Relaxed structures: CdSeO3

In CdSeO3, a fraction x of the Cd atoms was replaced by Zn. Every composition used one cell of 20 atoms with 4 of these sites, and the atoms and the lattice relaxed.

ZnSeO3 (Pnma), relaxed in PBEsol (Quantum ESPRESSO):
{"group": "Pnma", "cell": {"a": 5.891, "b": 7.597, "c": 5.042}, "sites": [["O", "4c", 0.0764, 0.25, 0.1789], ["O", "8d", 0.1845, 0.0762, 0.6369], ["Se", "4c", 0.0197, 0.25, 0.5164], ["Zn", "4a", 0, 0, 0]]}
